Relaxed structures from a DFT study of interstitial F in Si (Fd-3m)

They can include metastable forms and reference structures, such as a clean host or a free molecule. Learned potentials proposed many of the starting structures, and made any amorphous part.

A periodic cell (FSi54, charge -1), relaxed in r2SCAN:
55
Lattice="8.1665 -8.1665 0 8.1665 0 8.1665 0 -8.1665 8.1665" pbc="T T T"
Si 7.488 -6.127 2.032
Si 4.763 -3.401 2.033
Si 2.061 -0.663 2.062
Si 8.844 -10.212 3.385
Si 6.126 -7.488 3.404
Si 3.402 -4.763 3.404
Si 7.492 -8.851 4.758
Si 4.763 -6.126 4.762
Si 10.185 -6.119 4.759
Si 2.037 -3.399 4.757
Si 7.493 -3.4 4.761
Si 4.77 -0.711 4.755
Si 8.856 -12.935 6.124
Si 6.122 -10.2 6.123
Si 11.573 -10.217 6.122
Si 3.399 -7.489 6.13
Si 8.841 -7.481 6.122
Si 6.127 -4.762 6.128
Si 7.482 -11.574 7.477
Si 4.76 -8.856 7.485
Si 10.214 -8.842 7.476
Si 2.034 -6.129 7.486
Si 7.494 -6.121 7.484
Si 12.93 -6.123 7.495
Si 4.766 -3.398 7.483
Si 10.211 -3.406 7.483
Si 7.476 -0.673 7.478
Si 11.569 -12.932 8.831
Si 8.849 -10.209 8.844
Si 6.125 -7.487 8.829
Si 8.85 -15.672 8.857
Si 6.119 -12.936 8.854
Si 3.385 -10.205 8.858
Si 14.307 -10.215 8.855
Si 11.575 -7.479 8.851
Si 8.842 -4.747 8.859
Si 10.212 -11.573 10.205
Si 7.484 -8.845 10.204
Si 12.933 -8.847 10.196
Si 4.764 -6.127 10.159
Si 10.207 -6.124 10.2
Si 7.459 -3.428 10.23
Si 11.594 -15.629 11.588
Si 14.26 -12.96 11.596
Si 8.836 -12.934 11.572
Si 6.127 -10.223 11.571
Si 11.57 -10.193 11.569
Si 8.861 -7.488 11.572
F 12.923 -14.285 12.938
Si 12.924 -11.537 12.927
Si 10.204 -8.854 12.928
Si 7.518 -6.131 12.925
Si 14.285 -15.647 14.282
Si 11.569 -12.928 14.29
Si 8.845 -10.208 14.311

A periodic cell (FSi54, charge +1), relaxed in r2SCAN:
55
Lattice="8.1665 -8.1665 0 8.1665 0 8.1665 0 -8.1665 8.1665" pbc="T T T"
F 8.367 -6.996 1.695
Si 2.195 -0.836 1.983
Si 4.814 -3.451 2.056
Si 7.194 -5.829 2.344
Si 8.853 -10.206 3.353
Si 3.388 -4.773 3.397
Si 6.016 -7.479 3.483
Si 7.501 -8.829 4.716
Si 10.188 -6.142 4.716
Si 2.038 -3.389 4.734
Si 4.75 -0.673 4.732
Si 4.711 -6.101 4.813
Si 7.461 -3.346 4.818
Si 8.851 -12.94 6.087
Si 6.159 -10.219 6.077
Si 11.567 -10.203 6.105
Si 3.42 -7.522 6.117
Si 8.844 -7.485 6.102
Si 6.116 -4.756 6.148
Si 7.521 -11.564 7.449
Si 12.927 -6.158 7.449
Si 2.094 -6.107 7.413
Si 7.464 -0.734 7.418
Si 4.81 -8.872 7.454
Si 10.207 -8.845 7.452
Si 7.493 -6.13 7.466
Si 10.235 -3.451 7.452
Si 4.748 -3.39 7.482
Si 1.008 -7.817 8.532
Si 6.123 -12.926 8.774
Si 11.57 -12.941 8.85
Si 3.519 -10.326 8.789
Si 8.857 -10.203 8.827
Si 6.142 -7.498 8.829
Si 11.566 -7.494 8.825
Si 8.858 -4.777 8.829
Si 14.294 -10.211 8.851
Si 10.2 -11.564 10.186
Si 7.499 -8.852 10.187
Si 12.925 -8.835 10.189
Si 4.779 -6.137 10.176
Si 10.215 -6.135 10.184
Si 7.497 -3.415 10.177
Si 11.565 -15.657 11.516
Si 14.303 -12.941 11.539
Si 6.134 -10.192 11.564
Si 11.581 -10.22 11.554
Si 8.858 -7.494 11.55
Si 8.842 -12.818 11.652
Si 12.948 -11.585 12.897
Si 10.22 -8.854 12.901
Si 7.496 -6.133 12.894
Si 11.581 -12.965 14.24
Si 14.302 -15.655 14.254
Si 8.889 -10.221 14.285

A periodic cell (FSi54, charge +1), relaxed in r2SCAN:
55
Lattice="8.1665 -8.1665 0 8.1665 0 8.1665 0 -8.1665 8.1665" pbc="T T T"
Si 4.685 -3.307 2.076
Si 2.074 -0.71 2.073
Si 7.177 -5.794 2.345
Si 8.833 -10.223 3.408
Si 6.095 -7.52 3.43
Si 3.376 -4.749 3.403
Si 4.782 -6.089 4.731
Si 7.499 -8.849 4.769
Si 10.194 -6.12 4.779
Si 2.026 -3.403 4.782
Si 7.453 -3.349 4.794
Si 4.748 -0.643 4.787
Si 3.494 -7.519 6.03
Si 8.848 -12.963 6.137
Si 6.15 -10.239 6.124
Si 11.558 -10.197 6.132
Si 8.844 -7.486 6.136
Si 6.124 -4.756 6.138
Si 2.183 -6.146 7.349
Si 7.476 -0.754 7.419
Si 7.501 -11.589 7.508
Si 4.802 -8.852 7.458
Si 10.2 -8.846 7.492
Si 7.489 -6.12 7.481
Si 12.931 -6.126 7.511
Si 4.748 -3.401 7.479
Si 10.21 -3.415 7.473
Si 1.004 -7.782 8.514
Si 11.572 -12.957 8.842
Si 3.392 -10.182 8.809
Si 14.295 -10.225 8.848
Si 6.131 -7.483 8.841
Si 8.846 -4.761 8.845
Si 5.997 -12.806 8.873
Si 8.841 -10.205 8.857
Si 11.56 -7.486 8.854
F 8.206 -14.665 9.288
Si 10.196 -11.586 10.186
Si 12.927 -8.853 10.185
Si 7.483 -8.838 10.203
Si 4.775 -6.127 10.199
Si 10.203 -6.12 10.2
Si 7.485 -3.411 10.202
Si 11.579 -10.236 11.55
Si 11.567 -15.618 11.575
Si 14.298 -12.939 11.57
Si 6.107 -10.157 11.589
Si 8.851 -7.487 11.563
Si 8.852 -12.844 11.663
Si 12.94 -11.581 12.922
Si 10.227 -8.857 12.887
Si 7.495 -6.132 12.92
Si 14.307 -15.63 14.309
Si 11.584 -12.938 14.297
Si 8.88 -10.224 14.259

A periodic cell (FSi54, charge -1), relaxed in r2SCAN:
55
Lattice="8.1665 -8.1665 0 8.1665 0 8.1665 0 -8.1665 8.1665" pbc="T T T"
Si 7.502 -6.108 2.043
Si 4.736 -3.383 1.999
Si 2.057 -0.706 1.999
Si 8.853 -10.192 3.404
Si 6.137 -7.473 3.414
Si 3.419 -4.756 3.404
Si 7.478 -3.384 4.748
Si 4.764 -0.683 4.734
Si 7.5 -8.842 4.769
Si 4.77 -6.109 4.77
Si 10.232 -6.138 4.759
Si 2.047 -3.397 4.753
Si 8.85 -12.927 6.122
Si 6.126 -10.195 6.127
Si 11.58 -10.206 6.122
Si 3.415 -7.484 6.126
Si 8.862 -7.506 6.133
Si 6.123 -4.754 6.133
F 8.953 -4.719 6.214
Si 10.104 -3.499 7.38
Si 7.488 -11.563 7.479
Si 4.743 -8.867 7.502
Si 10.218 -8.861 7.484
Si 2.047 -6.122 7.479
Si 7.512 -6.109 7.486
Si 12.956 -6.121 7.481
Si 4.764 -3.4 7.482
Si 7.487 -0.652 7.479
Si 3.326 -10.277 8.766
Si 14.303 -10.203 8.847
Si 6.129 -7.481 8.818
Si 11.578 -7.483 8.846
Si 8.851 -15.645 8.855
Si 6.131 -12.925 8.856
Si 11.578 -12.931 8.852
Si 8.851 -10.207 8.855
Si 8.835 -4.767 8.924
Si 10.21 -11.575 10.204
Si 7.47 -8.841 10.192
Si 12.942 -8.839 10.207
Si 4.767 -6.148 10.195
Si 10.218 -6.127 10.231
Si 7.48 -3.397 10.237
Si 11.557 -15.671 11.549
Si 6.111 -10.218 11.546
Si 8.86 -12.929 11.577
Si 14.283 -12.938 11.566
Si 11.575 -10.207 11.57
Si 8.848 -7.492 11.563
Si 12.953 -11.563 12.921
Si 10.215 -8.829 12.92
Si 7.489 -6.127 12.92
Si 14.285 -15.654 14.283
Si 11.63 -12.937 14.28
Si 8.831 -10.15 14.272

A periodic cell (FSi128, charge -1), relaxed in r2SCAN:
129
Lattice="10.8887 -10.8887 0 10.8887 0 10.8887 0 -10.8887 10.8887" pbc="T T T"
Si 10.211 -8.847 2.044
Si 7.487 -6.121 2.045
Si 4.768 -3.404 2.042
Si 2.041 -0.674 2.043
Si 11.571 -12.932 3.402
Si 8.847 -10.208 3.403
Si 6.125 -7.485 3.404
Si 3.399 -4.761 3.403
Si 10.209 -11.569 4.762
Si 7.486 -8.847 4.765
Si 12.928 -8.848 4.759
Si 4.763 -6.124 4.763
Si 10.211 -6.123 4.76
Si 2.041 -3.403 4.772
Si 7.485 -3.404 4.76
Si 4.775 -0.671 4.777
Si 11.565 -15.657 6.12
Si 8.847 -12.927 6.124
Si 14.294 -12.927 6.121
Si 6.123 -10.21 6.122
Si 11.567 -10.207 6.124
Si 3.404 -7.486 6.123
Si 8.849 -7.484 6.121
Si 6.125 -4.766 6.123
Si 10.21 -14.289 7.484
Si 7.485 -11.567 7.485
Si 12.928 -11.571 7.485
Si 4.765 -8.847 7.485
Si 10.207 -8.846 7.485
Si 15.62 -8.843 7.486
Si 2.044 -6.123 7.484
Si 7.487 -6.126 7.485
Si 12.927 -6.12 7.486
Si 4.762 -3.405 7.484
Si 10.213 -3.407 7.487
Si 7.489 -0.713 7.484
Si 11.583 -18.377 8.846
Si 14.291 -15.652 8.842
Si 8.845 -15.638 8.846
Si 6.124 -12.927 8.847
Si 11.57 -12.931 8.842
Si 17.016 -12.943 8.845
Si 3.405 -10.208 8.847
Si 8.849 -10.209 8.847
Si 14.278 -10.205 8.845
Si 6.123 -7.484 8.847
Si 11.567 -7.485 8.846
Si 8.848 -4.766 8.847
Si 10.201 -17.02 10.201
Si 7.485 -14.287 10.211
Si 12.931 -14.291 10.207
Si 4.762 -11.571 10.21
Si 10.21 -11.571 10.208
Si 15.66 -11.561 10.2
Si 2.045 -8.848 10.211
Si 7.486 -8.847 10.205
Si 12.926 -8.846 10.211
Si 18.375 -8.846 10.234
Si 4.762 -6.123 10.208
Si 10.21 -6.124 10.21
Si 15.656 -6.129 10.204
Si 7.487 -3.406 10.211
Si 12.93 -3.403 10.206
Si 10.202 -0.675 10.203
Si 11.567 -21.101 11.567
Si 8.845 -18.376 11.581
Si 14.291 -18.376 11.569
Si 6.121 -15.654 11.568
Si 11.565 -15.657 11.56
Si 17.016 -15.653 11.569
Si 3.4 -12.931 11.573
Si 8.845 -12.931 11.569
Si 14.297 -12.925 11.56
Si 19.739 -12.928 11.567
Si 6.125 -10.208 11.566
Si 11.569 -10.206 11.569
Si 17.015 -10.205 11.581
Si 8.847 -7.486 11.566
Si 14.293 -7.482 11.568
Si 11.569 -4.761 11.573
Si 12.931 -17.01 12.928
Si 10.211 -14.292 12.928
Si 15.651 -14.29 12.927
Si 7.483 -11.574 12.927
Si 12.931 -11.572 12.928
Si 18.374 -11.572 12.933
Si 4.759 -8.849 12.927
Si 10.213 -8.844 12.927
Si 15.65 -8.847 12.934
Si 7.488 -6.121 12.927
Si 12.931 -6.13 12.93
Si 10.202 -3.402 12.932
Si 14.295 -21.104 14.295
Si 11.571 -18.376 14.289
Si 17.013 -18.375 14.274
Si 14.299 -15.658 14.293
Si 19.743 -15.657 14.296
Si 8.846 -15.65 14.29
Si 6.117 -12.927 14.294
Si 11.563 -12.924 14.294
Si 17.015 -12.932 14.29
Si 8.847 -10.208 14.272
Si 14.289 -10.206 14.29
Si 11.565 -7.478 14.295
Si 12.931 -14.292 15.645
Si 18.377 -14.289 15.648
Si 15.65 -11.571 15.649
Si 7.486 -8.847 15.613
Si 12.932 -8.846 15.649
Si 15.659 -17.02 15.658
Si 10.201 -11.562 15.657
Si 10.195 -6.138 15.667
Si 17.03 -21.078 17.029
Si 14.275 -18.374 17.013
Si 19.714 -18.394 17.033
Si 11.571 -15.65 17.012
Si 17.012 -15.635 17.012
Si 8.849 -12.946 17.013
Si 14.289 -12.932 17.012
Si 11.585 -10.21 17.013
F 18.373 -19.73 18.37
Si 18.37 -16.978 18.375
Si 15.648 -14.287 18.376
Si 12.935 -11.574 18.376
Si 10.242 -8.851 18.374
Si 19.728 -21.089 19.725
Si 17.02 -18.38 19.728
Si 14.292 -15.653 19.741
Si 11.568 -12.929 19.742

A periodic cell (FSi128, charge +1), relaxed in r2SCAN:
129
Lattice="10.8887 -10.8887 0 10.8887 0 10.8887 0 -10.8887 10.8887" pbc="T T T"
F 11.059 -9.687 1.691
Si 2.191 -0.83 2.007
Si 7.479 -6.118 2.077
Si 4.823 -3.462 2.061
Si 9.9 -8.538 2.376
Si 11.574 -12.926 3.375
Si 6.103 -7.479 3.424
Si 3.397 -4.764 3.409
Si 8.724 -10.189 3.517
Si 10.218 -11.548 4.749
Si 12.908 -8.856 4.749
Si 4.75 -6.114 4.782
Si 2.038 -3.39 4.762
Si 7.475 -3.389 4.782
Si 4.75 -0.678 4.763
Si 7.409 -8.813 4.857
Si 10.174 -6.046 4.858
Si 11.57 -15.648 6.12
Si 8.861 -12.93 6.106
Si 14.284 -12.924 6.13
Si 11.56 -10.199 6.131
Si 3.398 -7.488 6.136
Si 6.118 -4.757 6.14
Si 6.096 -10.223 6.171
Si 8.827 -7.465 6.174
Si 10.215 -14.286 7.481
Si 7.508 -11.577 7.484
Si 12.923 -11.563 7.488
Si 15.647 -8.855 7.482
Si 4.765 -8.838 7.502
Si 10.204 -8.843 7.5
Si 2.041 -6.117 7.488
Si 7.467 -6.105 7.526
Si 12.937 -6.147 7.485
Si 4.757 -3.396 7.496
Si 10.199 -3.403 7.503
Si 7.477 -0.681 7.488
Si 11.565 -18.378 8.837
Si 8.856 -15.656 8.838
Si 6.155 -12.95 8.835
Si 11.568 -12.926 8.85
Si 3.443 -10.242 8.825
Si 14.287 -10.207 8.85
Si 14.284 -15.647 8.857
Si 17.008 -12.923 8.857
Si 8.848 -10.209 8.856
Si 6.115 -7.482 8.877
Si 11.57 -7.487 8.856
Si 8.844 -4.754 8.878
Si 2.104 -8.836 10.145
Si 10.195 -0.741 10.146
Si 10.225 -17.005 10.208
Si 7.506 -14.303 10.214
Si 12.927 -14.284 10.215
Si 4.804 -11.594 10.201
Si 10.211 -11.568 10.214
Si 15.645 -11.566 10.215
Si 12.928 -8.85 10.215
Si 18.365 -8.864 10.208
Si 7.49 -8.848 10.218
Si 4.748 -6.117 10.228
Si 10.209 -6.129 10.218
Si 15.664 -6.145 10.214
Si 7.477 -3.388 10.228
Si 12.954 -3.443 10.201
Si 1.003 -10.531 11.283
Si 8.807 -18.335 11.54
Si 3.516 -13.044 11.534
Si 14.285 -18.381 11.592
Si 6.152 -15.68 11.565
Si 17.01 -15.65 11.584
Si 11.565 -15.64 11.578
Si 8.853 -12.931 11.574
Si 14.288 -12.927 11.577
Si 19.742 -12.925 11.592
Si 6.135 -10.217 11.573
Si 11.57 -10.21 11.577
Si 17 -10.204 11.578
Si 8.849 -7.489 11.578
Si 14.291 -7.492 11.574
Si 11.577 -4.775 11.572
Si 12.912 -17.004 12.938
Si 10.207 -14.285 12.944
Si 15.648 -14.288 12.938
Si 7.493 -11.574 12.937
Si 12.929 -11.569 12.94
Si 18.365 -11.552 12.937
Si 4.772 -8.855 12.928
Si 10.211 -8.85 12.937
Si 15.645 -8.845 12.944
Si 7.487 -6.127 12.934
Si 12.934 -6.131 12.937
Si 10.215 -3.412 12.928
Si 14.286 -21.103 14.264
Si 17.017 -18.38 14.29
Si 14.292 -15.655 14.297
Si 19.74 -15.657 14.291
Si 8.84 -15.63 14.313
Si 6.125 -12.924 14.298
Si 11.572 -12.929 14.302
Si 17.016 -12.931 14.297
Si 8.85 -10.211 14.295
Si 14.29 -10.211 14.302
Si 11.571 -7.49 14.296
Si 11.549 -18.25 14.408
Si 15.656 -17.021 15.649
Si 18.381 -14.296 15.649
Si 12.931 -14.294 15.659
Si 10.208 -11.571 15.659
Si 15.654 -11.571 15.659
Si 7.488 -8.851 15.653
Si 12.932 -8.847 15.659
Si 10.212 -6.127 15.653
Si 17.009 -21.097 17.008
Si 14.29 -18.389 16.995
Si 19.74 -18.38 17.009
Si 17.021 -15.661 17.011
Si 8.849 -12.926 17.025
Si 14.304 -12.944 17.013
Si 11.576 -10.215 17.013
Si 11.583 -15.623 17.061
Si 18.383 -17.022 18.372
Si 15.665 -14.304 18.375
Si 12.941 -11.581 18.364
Si 10.213 -8.852 18.367
Si 19.738 -21.093 19.725
Si 17.017 -18.384 19.726
Si 14.31 -15.683 19.725
Si 11.602 -12.969 19.716

A periodic cell (FSi128, charge +1), relaxed in r2SCAN:
129
Lattice="10.8887 -10.8887 0 10.8887 0 10.8887 0 -10.8887 10.8887" pbc="T T T"
Si 4.756 -3.379 2.046
Si 7.394 -6.022 2.084
Si 2.098 -0.733 2.069
Si 9.896 -8.522 2.346
Si 11.555 -12.942 3.402
Si 6.092 -7.465 3.415
Si 3.393 -4.747 3.399
Si 8.795 -10.234 3.454
Si 10.223 -11.565 4.775
Si 7.466 -8.813 4.778
Si 12.917 -8.844 4.778
Si 4.743 -6.101 4.773
Si 10.176 -6.052 4.823
Si 2.038 -3.398 4.772
Si 7.468 -3.363 4.779
Si 4.754 -0.66 4.773
Si 11.568 -15.656 6.132
Si 8.854 -12.937 6.124
Si 14.286 -12.921 6.129
Si 6.14 -10.208 6.105
Si 11.568 -10.203 6.144
Si 3.396 -7.479 6.126
Si 8.838 -7.468 6.147
Si 6.117 -4.747 6.129
Si 4.81 -8.83 7.434
Si 10.213 -14.295 7.491
Si 7.5 -11.562 7.47
Si 12.93 -11.568 7.496
Si 10.207 -8.836 7.49
Si 15.65 -8.838 7.495
Si 2.036 -6.126 7.499
Si 7.475 -6.104 7.495
Si 12.928 -6.119 7.48
Si 4.758 -3.392 7.49
Si 10.201 -3.401 7.467
Si 7.483 -0.66 7.502
Si 3.505 -10.243 8.744
Si 6.153 -12.94 8.827
Si 8.849 -10.203 8.845
Si 6.126 -7.483 8.846
Si 11.571 -7.478 8.847
Si 8.852 -4.753 8.847
Si 11.571 -18.402 8.855
Si 8.86 -15.668 8.853
Si 14.288 -15.648 8.851
Si 11.566 -12.928 8.853
Si 17.01 -12.922 8.852
Si 14.289 -10.202 8.853
Si 2.184 -8.875 10.074
Si 10.205 -0.769 10.127
Si 10.218 -17.024 10.234
Si 7.501 -14.292 10.201
Si 12.931 -14.286 10.209
Si 4.804 -11.576 10.184
Si 10.208 -11.561 10.207
Si 15.644 -11.569 10.209
Si 7.492 -8.84 10.201
Si 12.929 -8.839 10.207
Si 18.372 -8.844 10.234
Si 4.758 -6.126 10.205
Si 10.208 -6.119 10.202
Si 15.656 -6.12 10.208
Si 7.481 -3.4 10.204
Si 12.94 -3.422 10.193
Si 1.005 -10.514 11.241
Si 3.43 -12.945 11.535
Si 14.297 -18.397 11.567
Si 8.715 -18.245 11.599
Si 17.015 -15.658 11.567
Si 6.088 -15.601 11.558
Si 11.564 -15.637 11.576
Si 8.846 -12.922 11.567
Si 14.289 -12.929 11.576
Si 19.743 -12.944 11.574
Si 6.137 -10.205 11.561
Si 11.57 -10.202 11.569
Si 16.996 -10.203 11.572
Si 8.851 -7.482 11.566
Si 14.289 -7.477 11.568
Si 11.572 -4.765 11.565
F 10.923 -20.138 12.021
Si 12.915 -17.02 12.914
Si 10.204 -14.275 12.933
Si 15.654 -14.298 12.921
Si 7.488 -11.563 12.928
Si 12.93 -11.563 12.928
Si 18.367 -11.567 12.909
Si 4.784 -8.845 12.924
Si 10.211 -8.842 12.926
Si 15.644 -8.836 12.931
Si 7.489 -6.127 12.926
Si 12.932 -6.118 12.928
Si 10.208 -3.418 12.928
Si 14.296 -21.066 14.29
Si 17.023 -18.374 14.296
Si 14.294 -15.668 14.28
Si 19.737 -15.662 14.295
Si 8.829 -15.602 14.311
Si 6.112 -12.903 14.295
Si 11.572 -12.924 14.292
Si 17.022 -12.94 14.282
Si 8.851 -10.204 14.288
Si 14.293 -10.205 14.29
Si 11.572 -7.482 14.288
Si 11.565 -18.278 14.393
Si 15.657 -17.017 15.649
Si 12.937 -14.296 15.633
Si 18.381 -14.295 15.648
Si 10.209 -11.564 15.648
Si 15.668 -11.566 15.633
Si 12.935 -8.841 15.645
Si 7.491 -8.85 15.653
Si 10.214 -6.128 15.653
Si 17.011 -21.082 17.024
Si 14.293 -18.369 17.016
Si 19.737 -18.374 17.013
Si 17.022 -15.658 17.011
Si 11.579 -15.622 17.027
Si 8.843 -12.904 17.024
Si 14.312 -12.943 16.984
Si 11.578 -10.208 17.002
Si 12.952 -11.581 18.332
Si 18.382 -17.017 18.376
Si 15.664 -14.294 18.362
Si 10.217 -8.849 18.361
Si 19.752 -21.076 19.745
Si 17.022 -18.373 19.743
Si 14.306 -15.661 19.722
Si 11.603 -12.976 19.678

A periodic cell (FSi54, charge +1), relaxed in HSE06:
55
Lattice="8.1665 -8.1665 0 8.1665 0 8.1665 0 -8.1665 8.1665" pbc="T T T"
F 8.363 -6.992 1.686
Si 2.196 -0.835 1.986
Si 4.815 -3.451 2.058
Si 7.195 -5.832 2.341
Si 8.848 -10.207 3.353
Si 3.388 -4.771 3.401
Si 6.014 -7.485 3.484
Si 7.506 -8.826 4.722
Si 10.19 -6.145 4.72
Si 2.035 -3.388 4.733
Si 4.749 -0.673 4.734
Si 4.711 -6.102 4.812
Si 7.461 -3.345 4.815
Si 8.848 -12.941 6.084
Si 6.157 -10.219 6.074
Si 11.57 -10.209 6.104
Si 3.419 -7.525 6.117
Si 8.847 -7.485 6.112
Si 6.116 -4.755 6.145
Si 7.524 -11.559 7.447
Si 12.924 -6.162 7.449
Si 2.098 -6.102 7.411
Si 7.459 -0.736 7.414
Si 4.811 -8.873 7.451
Si 10.213 -8.85 7.453
Si 7.489 -6.128 7.466
Si 10.237 -3.451 7.451
Si 4.753 -3.39 7.482
Si 1.007 -7.814 8.533
Si 6.12 -12.922 8.768
Si 3.52 -10.325 8.788
Si 8.855 -10.199 8.83
Si 6.139 -7.499 8.827
Si 11.558 -7.491 8.83
Si 8.86 -4.779 8.825
Si 11.576 -12.939 8.852
Si 14.299 -10.217 8.856
Si 10.201 -11.562 10.184
Si 7.494 -8.851 10.187
Si 12.923 -8.837 10.183
Si 4.784 -6.137 10.177
Si 10.211 -6.13 10.189
Si 7.5 -3.424 10.178
Si 11.569 -15.655 11.518
Si 14.298 -12.938 11.545
Si 6.132 -10.191 11.566
Si 11.581 -10.219 11.553
Si 8.859 -7.498 11.55
Si 8.846 -12.819 11.654
Si 12.942 -11.582 12.9
Si 10.22 -8.857 12.901
Si 7.497 -6.133 12.886
Si 14.302 -15.651 14.25
Si 11.581 -12.966 14.241
Si 8.889 -10.222 14.286

A periodic cell (FSi54, charge -1), relaxed in HSE06:
55
Lattice="8.1665 -8.1665 0 8.1665 0 8.1665 0 -8.1665 8.1665" pbc="T T T"
Si 7.488 -6.127 2.032
Si 4.763 -3.401 2.033
Si 2.061 -0.663 2.062
Si 8.844 -10.212 3.385
Si 6.126 -7.488 3.404
Si 3.402 -4.763 3.404
Si 7.492 -8.851 4.758
Si 4.763 -6.126 4.762
Si 10.185 -6.119 4.759
Si 2.037 -3.399 4.757
Si 7.493 -3.4 4.761
Si 4.77 -0.711 4.755
Si 8.856 -12.935 6.124
Si 6.122 -10.2 6.123
Si 11.573 -10.217 6.122
Si 3.399 -7.489 6.13
Si 8.841 -7.481 6.122
Si 6.127 -4.762 6.128
Si 7.482 -11.574 7.477
Si 4.76 -8.856 7.485
Si 10.214 -8.842 7.476
Si 2.034 -6.129 7.486
Si 7.494 -6.121 7.484
Si 12.93 -6.123 7.495
Si 4.766 -3.398 7.483
Si 10.211 -3.406 7.483
Si 7.476 -0.673 7.478
Si 11.569 -12.932 8.831
Si 8.849 -10.209 8.844
Si 6.125 -7.487 8.829
Si 8.85 -15.672 8.857
Si 6.119 -12.936 8.854
Si 3.385 -10.205 8.858
Si 14.307 -10.215 8.855
Si 11.575 -7.479 8.851
Si 8.842 -4.747 8.859
Si 10.212 -11.573 10.205
Si 7.484 -8.845 10.204
Si 12.933 -8.847 10.196
Si 4.764 -6.127 10.159
Si 10.207 -6.124 10.2
Si 7.459 -3.428 10.23
Si 11.594 -15.629 11.588
Si 14.26 -12.96 11.596
Si 8.836 -12.934 11.572
Si 6.127 -10.223 11.571
Si 11.57 -10.193 11.569
Si 8.861 -7.488 11.572
F 12.923 -14.285 12.938
Si 12.924 -11.537 12.927
Si 10.204 -8.854 12.928
Si 7.518 -6.131 12.925
Si 14.285 -15.647 14.282
Si 11.569 -12.928 14.29
Si 8.845 -10.208 14.311

A periodic cell (FSi54, charge +1), relaxed in DD-RSH-CAM:
55
Lattice="8.1665 -8.1665 0 8.1665 0 8.1665 0 -8.1665 8.1665" pbc="T T T"
F 8.352 -6.978 1.657
Si 2.195 -0.832 1.989
Si 4.82 -3.456 2.058
Si 7.212 -5.851 2.327
Si 8.849 -10.207 3.359
Si 3.388 -4.773 3.399
Si 6.016 -7.488 3.483
Si 7.505 -8.828 4.721
Si 10.191 -6.145 4.722
Si 2.041 -3.386 4.734
Si 4.749 -0.676 4.733
Si 4.711 -6.101 4.809
Si 7.463 -3.346 4.812
Si 8.848 -12.939 6.084
Si 6.154 -10.216 6.074
Si 11.57 -10.207 6.11
Si 3.415 -7.525 6.118
Si 8.848 -7.488 6.113
Si 6.122 -4.762 6.142
Si 7.522 -11.557 7.441
Si 12.921 -6.161 7.446
Si 2.098 -6.096 7.411
Si 7.459 -0.734 7.414
Si 4.809 -8.869 7.451
Si 10.211 -8.848 7.458
Si 7.494 -6.13 7.468
Si 4.757 -3.394 7.475
Si 10.234 -3.45 7.454
Si 0.997 -7.799 8.548
Si 6.122 -12.925 8.763
Si 3.521 -10.326 8.789
Si 8.855 -10.204 8.832
Si 6.138 -7.496 8.83
Si 11.565 -7.495 8.834
Si 8.857 -4.778 8.832
Si 11.579 -12.935 8.851
Si 14.296 -10.218 8.853
Si 10.205 -11.563 10.184
Si 7.495 -8.851 10.184
Si 12.924 -8.844 10.186
Si 4.78 -6.136 10.179
Si 10.213 -6.134 10.187
Si 7.497 -3.418 10.18
Si 11.568 -15.655 11.524
Si 14.299 -12.94 11.545
Si 6.134 -10.192 11.566
Si 11.579 -10.22 11.56
Si 8.854 -7.495 11.55
Si 8.849 -12.822 11.652
Si 12.945 -11.584 12.899
Si 10.216 -8.853 12.898
Si 7.493 -6.133 12.891
Si 11.579 -12.962 14.243
Si 14.298 -15.654 14.252
Si 8.891 -10.22 14.289

A periodic cell (FSi54, charge -1), relaxed in DD-RSH-CAM:
55
Lattice="8.1665 -8.1665 0 8.1665 0 8.1665 0 -8.1665 8.1665" pbc="T T T"
Si 7.488 -6.127 2.032
Si 4.763 -3.401 2.033
Si 2.061 -0.663 2.062
Si 8.844 -10.212 3.385
Si 6.126 -7.488 3.404
Si 3.402 -4.763 3.404
Si 7.492 -8.851 4.758
Si 4.763 -6.126 4.762
Si 10.185 -6.119 4.759
Si 2.037 -3.399 4.757
Si 7.493 -3.4 4.761
Si 4.77 -0.711 4.755
Si 8.856 -12.935 6.124
Si 6.122 -10.2 6.123
Si 11.573 -10.217 6.122
Si 3.399 -7.489 6.13
Si 8.841 -7.481 6.122
Si 6.127 -4.762 6.128
Si 7.482 -11.574 7.477
Si 4.76 -8.856 7.485
Si 10.214 -8.842 7.476
Si 2.034 -6.129 7.486
Si 7.494 -6.121 7.484
Si 12.93 -6.123 7.495
Si 4.766 -3.398 7.483
Si 10.211 -3.406 7.483
Si 7.476 -0.673 7.478
Si 11.569 -12.932 8.831
Si 8.849 -10.209 8.844
Si 6.125 -7.487 8.829
Si 8.85 -15.672 8.857
Si 6.119 -12.936 8.854
Si 3.385 -10.205 8.858
Si 14.307 -10.215 8.855
Si 11.575 -7.479 8.851
Si 8.842 -4.747 8.859
Si 10.212 -11.573 10.205
Si 7.484 -8.845 10.204
Si 12.933 -8.847 10.196
Si 4.764 -6.127 10.159
Si 10.207 -6.124 10.2
Si 7.459 -3.428 10.23
Si 11.594 -15.629 11.588
Si 14.26 -12.96 11.596
Si 8.836 -12.934 11.572
Si 6.127 -10.223 11.571
Si 11.57 -10.193 11.569
Si 8.861 -7.488 11.572
F 12.923 -14.285 12.938
Si 12.924 -11.537 12.927
Si 10.204 -8.854 12.928
Si 7.518 -6.131 12.925
Si 14.285 -15.647 14.282
Si 11.569 -12.928 14.29
Si 8.845 -10.208 14.311
